Relaxed structures: Ga2AlSb3

In Ga2AlSb3, every Sb atom was replaced by N, P or As. Each began in the structure of Ga2AlSb3, and the atoms and the lattice relaxed within its symmetry.

Ga2AlSb3 (C2221), relaxed in r2SCAN (our DFT code):
{"group": "C222_1", "cell": {"a": 6.148, "b": 18.445, "c": 6.149}, "sites": [["Al", "4b", 0, 0.4164, 0.75], ["Ga", "4b", 0, 0.0836, 0.75], ["Ga", "4b", 0, 0.2497, 0.25], ["Sb", "4a", 0.2483, 0, 0.5], ["Sb", "8c", 0.2494, 0.167, 0.9984]]}

Ga2AlN3 (C2221), relaxed in r2SCAN (our DFT code):
{"group": "C222_1", "cell": {"a": 4.452, "b": 13.364, "c": 4.457}, "sites": [["Al", "4b", 0, 0.4177, 0.75], ["Ga", "4b", 0, 0.0826, 0.75], ["Ga", "4b", 0, 0.2503, 0.25], ["N", "4a", 0.2385, 0.5, 0], ["N", "8c", 0.2445, 0.3355, 0.5071]]}

Ga2AlN3 (C2221), relaxed in LDA (CP2K):
{"group": "C222_1", "cell": {"a": 4.426, "b": 13.288, "c": 4.432}, "sites": [["Al", "4b", 0, 0.4178, 0.75], ["Ga", "4b", 0, 0.0825, 0.75], ["Ga", "4b", 0, 0.2504, 0.25], ["N", "4a", 0.2376, 0.5, 0], ["N", "8c", 0.2442, 0.3357, 0.5077]]}

Ga2AlP3 (C2221), relaxed in r2SCAN (our DFT code):
{"group": "C222_1", "cell": {"a": 5.461, "b": 16.386, "c": 5.462}, "sites": [["Al", "4b", 0, 0.4166, 0.75], ["Ga", "4b", 0, 0.0835, 0.75], ["Ga", "4b", 0, 0.2499, 0.25], ["P", "4a", 0.2497, 0, 0.5], ["P", "8c", 0.25, 0.3333, 0.4995]]}

Ga2AlP3 (C2221), relaxed in PBEsol (our DFT code):
{"group": "C222_1", "cell": {"a": 5.45, "b": 16.352, "c": 5.451}, "sites": [["Al", "4b", 0, 0.4166, 0.75], ["Ga", "4b", 0, 0.0835, 0.75], ["Ga", "4b", 0, 0.2498, 0.25], ["P", "4a", 0.2492, 0, 0.5], ["P", "8c", 0.2499, 0.1668, 0.9991]]}

Ga2AlP3 (C2221), relaxed in LDA (CP2K):
{"group": "C222_1", "cell": {"a": 5.411, "b": 16.239, "c": 5.413}, "sites": [["Al", "4b", 0, 0.4166, 0.75], ["Ga", "4b", 0, 0.0835, 0.75], ["Ga", "4b", 0, 0.2499, 0.25], ["P", "4a", 0.2499, 0, 0.5], ["P", "8c", 0.2499, 0.3333, 0.4996]]}

Ga2AlAs3 (C2221), relaxed in r2SCAN (our DFT code):
{"group": "C222_1", "cell": {"a": 5.67, "b": 17.015, "c": 5.672}, "sites": [["Al", "4b", 0, 0.4166, 0.75], ["As", "4a", 0.2498, 0.5, 0], ["As", "8c", 0.2497, 0.3334, 0.4998], ["Ga", "4b", 0, 0.0835, 0.75], ["Ga", "4b", 0, 0.2499, 0.25]]}

Ga2AlAs3 (C2221), relaxed in PBEsol (our DFT code):
{"group": "C222_1", "cell": {"a": 5.664, "b": 16.997, "c": 5.666}, "sites": [["Al", "4b", 0, 0.4166, 0.75], ["As", "4a", 0.2497, 0, 0.5], ["As", "8c", 0.2499, 0.3333, 0.4994], ["Ga", "4b", 0, 0.0835, 0.75], ["Ga", "4b", 0, 0.2498, 0.25]]}

Ga2AlAs3 (C2221), relaxed in LDA (CP2K):
{"group": "C222_1", "cell": {"a": 5.624, "b": 16.878, "c": 5.626}, "sites": [["Al", "4b", 0, 0.4166, 0.75], ["As", "4a", 0.2496, 0.5, 0], ["As", "8c", 0.2496, 0.3334, 0.4998], ["Ga", "4b", 0, 0.0835, 0.75], ["Ga", "4b", 0, 0.2498, 0.25]]}
